Relaxed structures: CdHgZnTe3

One point defect at a time was put into strained CdHgZnTe3: Zn vacancy; Cd-on-Zn antisite; Hg-on-Te antisite (next to 3 Hg and 1 Zn). The perfect cell has 24 atoms. Its lattice was held, and the atoms relaxed.

CdHgZnTe3 (P3m1), under -2.4% of biaxial strain in the (0001) plane (on the ordered crystal's own axes), relaxed in PBEsol:
{"group": "P3m1", "cell": {"a": 4.386, "c": 11.234}, "sites": [["Cd", "1a", 0, 0, 0.6553], ["Hg", "1b", "1/3", "2/3", 0.0009], ["Te", "1a", 0, 0, 0.4064], ["Te", "1b", "1/3", "2/3", 0.7535], ["Te", "1c", "2/3", "1/3", 0.1003], ["Zn", "1c", "2/3", "1/3", 0.3335]]}

A neutral Zn vacancy in CdHgZnTe3 (P3m1), under -2.4% of biaxial strain in the (0001) plane (on the ordered crystal's own axes), 24-atom cell, relaxed in PBEsol:
{"group": "P3m1", "cell": {"a": 8.772, "c": 11.234}, "sites": [["Cd", "1c", "2/3", "1/3", 0.3437], ["Cd", "3d", 0.1693, 0.3386, 0.3562], ["Hg", "1b", "1/3", "2/3", 0.9907], ["Hg", "3d", 0.3075, 0.1538, 0.9996], ["Te", "1a", 0, 0, 0.8664], ["Te", "1b", "1/3", "2/3", 0.2431], ["Te", "1c", "2/3", "1/3", 0.5938], ["Te", "3d", 0.1598, 0.3197, 0.6017], ["Te", "3d", 0.3279, 0.164, 0.2469], ["Te", "3d", 0.5039, 0.0078, 0.8997], ["Zn", "3d", 0.0105, 0.5052, 0.6612]]}

A neutral Cd-on-Zn antisite in CdHgZnTe3 (P3m1), under -2.4% of biaxial strain in the (0001) plane (on the ordered crystal's own axes), 24-atom cell, relaxed in PBEsol:
24
Lattice="4.3859 -7.5965 0 4.3859 7.5965 0 0 0 11.2336" pbc="T T T"
Hg 4.381 -0.075 0.052
Hg 8.709 0.046 0.057
Hg 2.234 3.835 0.063
Te 6.565 3.808 2.681
Te 6.559 -3.785 2.824
Te 4.385 0.006 2.815
Te 8.746 -0.008 2.822
Cd 4.332 -5.048 3.846
Cd 2.189 -1.294 3.848
Cd 4.407 2.565 3.848
Cd 6.56 -1.263 3.929
Te 4.282 -5.005 6.629
Te 2.18 -1.367 6.63
Te 4.465 2.588 6.63
Te 6.566 -1.259 6.704
Zn 4.378 -2.521 7.503
Cd 2.179 1.271 7.514
Zn 6.57 1.268 7.506
Zn 4.367 5.069 7.5
Te 4.406 -2.567 10.113
Te 6.521 1.247 10.115
Te 4.363 5.124 10.111
Te 2.187 1.271 10.285
Hg 6.548 3.809 11.138

A neutral Hg-on-Te antisite (next to 3 Hg and 1 Zn) in CdHgZnTe3 (P3m1), under -2.4% of biaxial strain in the (0001) plane (on the ordered crystal's own axes), 24-atom cell, relaxed in PBEsol:
24
Lattice="4.3859 -7.5965 0 4.3859 7.5965 0 0 0 11.2336" pbc="T T T"
Hg 8.306 -0.249 0.27
Hg 3.034 2.608 0.379
Te 6.404 3.73 2.632
Te 6.567 -3.661 2.746
Te 4.459 0.014 2.791
Te 0.172 0.089 2.894
Cd 4.31 -4.862 3.762
Cd 2.363 -1.424 3.82
Cd 6.681 -1.124 3.928
Cd 4.223 2.512 3.97
Te 4.326 -4.885 6.586
Te 2.185 -1.28 6.631
Te 6.596 -1.21 6.71
Te 4.387 2.563 6.774
Zn 2.1 1.31 7.117
Zn 6.658 1.295 7.515
Zn 4.373 5.131 7.557
Zn 4.383 -2.39 7.662
Hg 1.468 0.944 9.613
Te 6.669 1.475 10.123
Te 4.185 4.952 10.177
Te 4.69 -2.354 10.252
Hg 2.316 -3.418 11.041
Hg 4.195 0.235 11.034
